Relaxed structures: MnRh4AuGa2

One point defect at a time was put into MnRh4AuGa2: Mn vacancy; Au vacancy. The perfect cell has 32 atoms. Its lattice was held, and the atoms relaxed.

MnRh4AuGa2 (P4/mmm), spin-polarized, relaxed in PBEsol:
{"group": "P4/mmm", "cell": {"a": 3.997, "c": 6.922}, "sites": [["Au", "1d", 0.5, 0.5, 0.5], ["Ga", "1b", 0, 0, 0.5], ["Ga", "1c", 0.5, 0.5, 0], ["Mn", "1a", 0, 0, 0], ["Rh", "4i", 0, 0.5, 0.23]]}

A neutral Mn vacancy in MnRh4AuGa2 (P4/mmm), 32-atom cell, spin-polarized, relaxed in PBEsol:
{"group": "I4/mmm", "cell": {"a": 7.994, "c": 13.843}, "sites": [["Au", "8f", 0.25, 0.25, 0.25], ["Ga", "4d", 0, 0.5, 0.25], ["Ga", "4e", 0, 0, 0.2477], ["Ga", "8h", 0.2444, 0.2444, 0], ["Mn", "2b", 0, 0, 0.5], ["Mn", "4c", 0, 0.5, 0], ["Rh", "16n", 0, 0.248, 0.3864], ["Rh", "16n", 0, 0.2532, 0.1161]]}

A neutral Au vacancy in MnRh4AuGa2 (P4/mmm), 32-atom cell, spin-polarized, relaxed in PBEsol:
{"group": "I4/mmm", "cell": {"a": 7.994, "c": 13.843}, "sites": [["Au", "2a", 0, 0, 0], ["Au", "4c", 0, 0.5, 0], ["Ga", "4d", 0, 0.5, 0.25], ["Ga", "4e", 0, 0, 0.2532], ["Ga", "8h", 0.2391, 0.2391, 0.5], ["Mn", "8f", 0.25, 0.25, 0.25], ["Rh", "16n", 0, 0.249, 0.1347], ["Rh", "16n", 0, 0.2503, 0.3674]]}
